Relaxed structures: CaBaHfZrO6

A uniaxial stress strained CaBaHfZrO6 along [100]. Positive strain is tensile. Indices refer to the conventional cell of the ordered crystal (Pm). The atoms and the rest of the lattice relaxed, so that the only stress is the imposed one.

CaBaHfZrO6 (Pm), +1% uniaxial strain along [100], relaxed in r2SCAN (VASP):
{"group": "Pm", "cell": {"a": 5.84, "b": 4.115, "c": 5.902, "beta": 91.57}, "sites": [["Ba", "1a", 0.5113, 0, 0.4915], ["Ca", "1a", 0.9546, 0, 0.0489], ["Hf", "1b", 0.0084, 0.5, 0.502], ["O", "1a", 0.0117, 0, 0.4616], ["O", "1a", 0.541, 0, 0.9893], ["O", "1b", 0.219, 0.5, 0.1953], ["O", "1b", 0.3051, 0.5, 0.6916], ["O", "1b", 0.739, 0.5, 0.2629], ["O", "1b", 0.8062, 0.5, 0.7741], ["Zr", "1b", 0.4957, 0.5, 0.9908]]}

CaBaHfZrO6 (Pm), +1% uniaxial strain along [100], relaxed in PBEsol (VASP):
{"group": "Pm", "cell": {"a": 5.807, "b": 4.1, "c": 5.871, "beta": 91.55}, "sites": [["Ba", "1a", 0.5116, 0, 0.4915], ["Ca", "1a", 0.9531, 0, 0.0501], ["Hf", "1b", 0.0085, 0.5, 0.5022], ["O", "1a", 0.0119, 0, 0.4596], ["O", "1a", 0.543, 0, 0.9892], ["O", "1b", 0.2157, 0.5, 0.1927], ["O", "1b", 0.3092, 0.5, 0.6882], ["O", "1b", 0.7352, 0.5, 0.2659], ["O", "1b", 0.8084, 0.5, 0.7777], ["Zr", "1b", 0.4954, 0.5, 0.9909]]}

CaBaHfZrO6 (Pm), +2% uniaxial strain along [100], relaxed in r2SCAN (VASP):
{"group": "Pm", "cell": {"a": 5.831, "b": 4.105, "c": 5.961, "beta": 91.71}, "sites": [["Ba", "1a", 0.5113, 0, 0.4924], ["Ca", "1a", 0.9545, 0, 0.0539], ["Hf", "1b", 0.0079, 0.5, 0.5029], ["O", "1a", 0.0124, 0, 0.4602], ["O", "1a", 0.5418, 0, 0.9891], ["O", "1b", 0.2208, 0.5, 0.1963], ["O", "1b", 0.3037, 0.5, 0.6929], ["O", "1b", 0.7411, 0.5, 0.2599], ["O", "1b", 0.8035, 0.5, 0.7696], ["Zr", "1b", 0.4949, 0.5, 0.9908]]}

CaBaHfZrO6 (Pm), +2% uniaxial strain along [100], relaxed in PBEsol (VASP):
{"group": "Pm", "cell": {"a": 5.798, "b": 4.09, "c": 5.929, "beta": 91.67}, "sites": [["Ba", "1a", 0.5117, 0, 0.4925], ["Ca", "1a", 0.9531, 0, 0.0552], ["Hf", "1b", 0.008, 0.5, 0.5031], ["O", "1a", 0.0127, 0, 0.4582], ["O", "1a", 0.5437, 0, 0.989], ["O", "1b", 0.2174, 0.5, 0.1938], ["O", "1b", 0.3079, 0.5, 0.6895], ["O", "1b", 0.7376, 0.5, 0.2627], ["O", "1b", 0.8054, 0.5, 0.773], ["Zr", "1b", 0.4946, 0.5, 0.9909]]}

CaBaHfZrO6 (Pm), +3% uniaxial strain along [100], relaxed in r2SCAN (VASP):
{"group": "Pm", "cell": {"a": 5.824, "b": 4.095, "c": 6.019, "beta": 91.84}, "sites": [["Ba", "1a", 0.5112, 0, 0.4935], ["Ca", "1a", 0.9545, 0, 0.0593], ["Hf", "1b", 0.0072, 0.5, 0.504], ["O", "1a", 0.0132, 0, 0.459], ["O", "1a", 0.543, 0, 0.9885], ["O", "1b", 0.2229, 0.5, 0.1972], ["O", "1b", 0.302, 0.5, 0.6944], ["O", "1b", 0.7436, 0.5, 0.2568], ["O", "1b", 0.8002, 0.5, 0.7645], ["Zr", "1b", 0.4942, 0.5, 0.9909]]}

CaBaHfZrO6 (Pm), +3% uniaxial strain along [100], relaxed in PBEsol (VASP):
{"group": "Pm", "cell": {"a": 5.791, "b": 4.08, "c": 5.987, "beta": 91.82}, "sites": [["Ba", "1a", 0.5118, 0, 0.4941], ["Ca", "1a", 0.9529, 0, 0.0605], ["Hf", "1b", 0.0074, 0.5, 0.5041], ["O", "1a", 0.0136, 0, 0.457], ["O", "1a", 0.5447, 0, 0.9884], ["O", "1b", 0.2195, 0.5, 0.1949], ["O", "1b", 0.3062, 0.5, 0.6911], ["O", "1b", 0.7402, 0.5, 0.2593], ["O", "1b", 0.8019, 0.5, 0.7676], ["Zr", "1b", 0.4937, 0.5, 0.991]]}

CaBaHfZrO6 (Pm), +3% uniaxial strain along [100], other dimensions held, relaxed in r2SCAN (VASP):
{"group": "Pm", "cell": {"a": 5.85, "b": 4.126, "c": 6.019, "beta": 91.49}, "sites": [["Ba", "1a", 0.5109, 0, 0.4941], ["Ca", "1a", 0.9526, 0, 0.0612], ["Hf", "1b", 0.008, 0.5, 0.5026], ["O", "1a", 0.0118, 0, 0.4592], ["O", "1a", 0.5429, 0, 0.9903], ["O", "1b", 0.2281, 0.5, 0.2017], ["O", "1b", 0.2985, 0.5, 0.6975], ["O", "1b", 0.7488, 0.5, 0.2521], ["O", "1b", 0.7947, 0.5, 0.759], ["Zr", "1b", 0.4957, 0.5, 0.9904]]}

CaBaHfZrO6 (Pm), +3% uniaxial strain along [100], other dimensions held, relaxed in PBEsol (VASP):
{"group": "Pm", "cell": {"a": 5.819, "b": 4.11, "c": 5.987, "beta": 91.48}, "sites": [["Ba", "1a", 0.5117, 0, 0.4944], ["Ca", "1a", 0.9512, 0, 0.0618], ["Hf", "1b", 0.0083, 0.5, 0.5027], ["O", "1a", 0.0123, 0, 0.4576], ["O", "1a", 0.5443, 0, 0.9899], ["O", "1b", 0.2228, 0.5, 0.1975], ["O", "1b", 0.3041, 0.5, 0.6927], ["O", "1b", 0.7433, 0.5, 0.2567], ["O", "1b", 0.7987, 0.5, 0.7644], ["Zr", "1b", 0.4953, 0.5, 0.9904]]}
